ScCu4Al8 (I4/mmm)

ScCu4Al8 was built from LuCu4Al8 (I4/mmm) by replacing Lu by Sc.

How was it computed?
The geometry is from r2SCAN (VASP, 500 eV cutoff) under symmetry constraints. Values from PBE (VASP) and the machine-learned potential PET-MAD-S 1.6 follow a separate relaxation.

Computing times, on virtual CPUs of a shared server
Method | k-points | One run
r2SCAN (VASP) | 7×7×7 | not given
r2SCAN (GPAW) | 7×7×7 | 2.2 min on 8 CPUs
PBE (VASP) | 7×7×7 | not given
rSCAN (GPAW) | 7×7×7 | 7 min on 2 CPUs
PET-MAD-S 1.6 | n/a | under 1 s on 1 CPU
One run is the wall time to compute the 13-atom cell from scratch, at fixed geometry with those k-points, plus any analysis of its bands, orbitals and charges, which differs between methods.

The density of states is a broadened average over interpolated bands, and can be 20% or more from the value at the Fermi level itself.

Where are the atoms?
{"space_group": "I4/mmm (No. 139)", "abc_angstrom": [8.665, 8.665, 5.046], "angles": [90, 90, 90], "sites": [["Al", "8i", 0, 0.3463, 0], ["Al", "8j", 0, 0.2168, 0.5], ["Cu", "8f", 0.25, 0.25, 0.25], ["Sc", "2a", 0, 0, 0]]}

What does the calculation predict?
Property | Method and value
Formation energy (eV/atom) | r2SCAN gives −0.309, PBE gives −0.276, PET-MAD-S 1.6 gives −0.303
Volume per atom (Å³) | r2SCAN gives 14.57, PBE gives 15.02, PET-MAD-S 1.6 gives 14.52
Bulk modulus (GPa) | PET-MAD-S 1.6 gives 103
Density of states within 0.4 eV of E_F (states/eV per atom) | r2SCAN gives 0.26, PBE gives 0.30

It has no band gap in r2SCAN.

What is known of its stability?
At 0 K, PET-MAD-S 1.6 finds no imaginary vibration at the zone centre.